Relaxed structures: Zn4S3Te

Hydrostatic pressure was applied to Zn4S3Te. The atoms and the lattice relaxed at each pressure.

Zn4S3Te (R3m), relaxed in HSE06 (VASP):
{"group": "R3m", "cell": {"a": 3.962, "c": 38.897}, "sites": [["S", "3a", 0, 0, 0.3082], ["S", "3a", 0, 0, 0.5626], ["S", "3a", 0, 0, 0.8171], ["Te", "3a", 0, 0, 0.0615], ["Zn", "3a", 0, 0, 0.2478], ["Zn", "3a", 0, 0, 0.5021], ["Zn", "3a", 0, 0, 0.7573], ["Zn", "3a", 0, 0, 0.9934]]}

Zn4S3Te (R3m), relaxed in PBEsol (VASP):
{"group": "R3m", "cell": {"a": 3.916, "c": 38.449}, "sites": [["S", "3a", 0, 0, 0.3082], ["S", "3a", 0, 0, 0.5627], ["S", "3a", 0, 0, 0.8172], ["Te", "3a", 0, 0, 0.0613], ["Zn", "3a", 0, 0, 0.2477], ["Zn", "3a", 0, 0, 0.5021], ["Zn", "3a", 0, 0, 0.7575], ["Zn", "3a", 0, 0, 0.9933]]}

Zn4S3Te (R3m), relaxed in WC (SIESTA):
{"group": "R3m", "cell": {"a": 3.911, "c": 38.329}, "sites": [["S", "3a", 0, 0, 0.3081], ["S", "3a", 0, 0, 0.5628], ["S", "3a", 0, 0, 0.8178], ["Te", "3a", 0, 0, 0.0611], ["Zn", "3a", 0, 0, 0.2475], ["Zn", "3a", 0, 0, 0.5021], ["Zn", "3a", 0, 0, 0.758], ["Zn", "3a", 0, 0, 0.9925]]}

Zn4S3Te (R3m), at 2 GPa, relaxed in HSE06 (VASP):
{"group": "R3m", "cell": {"a": 3.928, "c": 38.582}, "sites": [["S", "3a", 0, 0, 0.3083], ["S", "3a", 0, 0, 0.5627], ["S", "3a", 0, 0, 0.8172], ["Te", "3a", 0, 0, 0.0613], ["Zn", "3a", 0, 0, 0.2477], ["Zn", "3a", 0, 0, 0.5021], ["Zn", "3a", 0, 0, 0.7574], ["Zn", "3a", 0, 0, 0.9933]]}

Zn4S3Te (R3m), at 2 GPa, relaxed in PBEsol (VASP):
{"group": "R3m", "cell": {"a": 3.88, "c": 38.113}, "sites": [["S", "3a", 0, 0, 0.1826], ["S", "3a", 0, 0, 0.4373], ["S", "3a", 0, 0, 0.6918], ["Te", "3a", 0, 0, 0.9389], ["Zn", "3a", 0, 0, 0.0068], ["Zn", "3a", 0, 0, 0.2424], ["Zn", "3a", 0, 0, 0.4979], ["Zn", "3a", 0, 0, 0.7524]]}

Zn4S3Te (R3m), at 2 GPa, relaxed in r2SCAN (VASP):
{"group": "R3m", "cell": {"a": 3.906, "c": 38.308}, "sites": [["S", "3a", 0, 0, 0.1827], ["S", "3a", 0, 0, 0.4373], ["S", "3a", 0, 0, 0.6918], ["Te", "3a", 0, 0, 0.9386], ["Zn", "3a", 0, 0, 0.0067], ["Zn", "3a", 0, 0, 0.2425], ["Zn", "3a", 0, 0, 0.4979], ["Zn", "3a", 0, 0, 0.7524]]}

Zn4S3Te (R3m), at 2 GPa, relaxed in WC (SIESTA):
{"group": "R3m", "cell": {"a": 3.878, "c": 37.989}, "sites": [["S", "3a", 0, 0, 0.1821], ["S", "3a", 0, 0, 0.437], ["S", "3a", 0, 0, 0.6918], ["Te", "3a", 0, 0, 0.9392], ["Zn", "3a", 0, 0, 0.0077], ["Zn", "3a", 0, 0, 0.2419], ["Zn", "3a", 0, 0, 0.4978], ["Zn", "3a", 0, 0, 0.7526]]}

Zn4S3Te (R3m), at 4 GPa, relaxed in HSE06 (VASP):
{"group": "R3m", "cell": {"a": 3.895, "c": 38.282}, "sites": [["S", "3a", 0, 0, 0.3083], ["S", "3a", 0, 0, 0.5627], ["S", "3a", 0, 0, 0.8173], ["Te", "3a", 0, 0, 0.0611], ["Zn", "3a", 0, 0, 0.2477], ["Zn", "3a", 0, 0, 0.5021], ["Zn", "3a", 0, 0, 0.7575], ["Zn", "3a", 0, 0, 0.9932]]}

Zn4S3Te (R3m), at 4 GPa, relaxed in PBEsol (VASP):
{"group": "R3m", "cell": {"a": 3.847, "c": 37.814}, "sites": [["S", "3a", 0, 0, 0.3082], ["S", "3a", 0, 0, 0.5628], ["S", "3a", 0, 0, 0.8175], ["Te", "3a", 0, 0, 0.061], ["Zn", "3a", 0, 0, 0.2476], ["Zn", "3a", 0, 0, 0.5021], ["Zn", "3a", 0, 0, 0.7578], ["Zn", "3a", 0, 0, 0.9931]]}

Zn4S3Te (R3m), at 4 GPa, relaxed in r2SCAN (VASP):
{"group": "R3m", "cell": {"a": 3.872, "c": 38.007}, "sites": [["S", "3a", 0, 0, 0.1826], ["S", "3a", 0, 0, 0.4372], ["S", "3a", 0, 0, 0.6918], ["Te", "3a", 0, 0, 0.9388], ["Zn", "3a", 0, 0, 0.0067], ["Zn", "3a", 0, 0, 0.2424], ["Zn", "3a", 0, 0, 0.4979], ["Zn", "3a", 0, 0, 0.7525]]}

Zn4S3Te (R3m), at 4 GPa, relaxed in WC (SIESTA):
{"group": "R3m", "cell": {"a": 3.848, "c": 37.721}, "sites": [["S", "3a", 0, 0, 0.3081], ["S", "3a", 0, 0, 0.563], ["S", "3a", 0, 0, 0.8181], ["Te", "3a", 0, 0, 0.0607], ["Zn", "3a", 0, 0, 0.2473], ["Zn", "3a", 0, 0, 0.5021], ["Zn", "3a", 0, 0, 0.7583], ["Zn", "3a", 0, 0, 0.9923]]}

Zn4S3Te (R3m), at 6 GPa, relaxed in HSE06 (VASP):
{"group": "R3m", "cell": {"a": 3.86, "c": 37.954}, "sites": [["S", "3a", 0, 0, 0.3083], ["S", "3a", 0, 0, 0.5628], ["S", "3a", 0, 0, 0.8175], ["Te", "3a", 0, 0, 0.061], ["Zn", "3a", 0, 0, 0.2476], ["Zn", "3a", 0, 0, 0.5021], ["Zn", "3a", 0, 0, 0.7576], ["Zn", "3a", 0, 0, 0.9932]]}

Zn4S3Te (R3m), at 6 GPa, relaxed in PBEsol (VASP):
{"group": "R3m", "cell": {"a": 3.818, "c": 37.543}, "sites": [["S", "3a", 0, 0, 0.3082], ["S", "3a", 0, 0, 0.5629], ["S", "3a", 0, 0, 0.8176], ["Te", "3a", 0, 0, 0.0608], ["Zn", "3a", 0, 0, 0.2475], ["Zn", "3a", 0, 0, 0.5021], ["Zn", "3a", 0, 0, 0.7579], ["Zn", "3a", 0, 0, 0.993]]}

Zn4S3Te (R3m), at 6 GPa, relaxed in r2SCAN (VASP):
{"group": "R3m", "cell": {"a": 3.843, "c": 37.732}, "sites": [["S", "3a", 0, 0, 0.3082], ["S", "3a", 0, 0, 0.5628], ["S", "3a", 0, 0, 0.8175], ["Te", "3a", 0, 0, 0.061], ["Zn", "3a", 0, 0, 0.2475], ["Zn", "3a", 0, 0, 0.5021], ["Zn", "3a", 0, 0, 0.7577], ["Zn", "3a", 0, 0, 0.9931]]}

Zn4S3Te (R3m), at 6 GPa, relaxed in WC (SIESTA):
{"group": "R3m", "cell": {"a": 3.825, "c": 37.448}, "sites": [["S", "3a", 0, 0, 0.3082], ["S", "3a", 0, 0, 0.5631], ["S", "3a", 0, 0, 0.8182], ["Te", "3a", 0, 0, 0.0606], ["Zn", "3a", 0, 0, 0.2473], ["Zn", "3a", 0, 0, 0.5021], ["Zn", "3a", 0, 0, 0.7584], ["Zn", "3a", 0, 0, 0.9921]]}
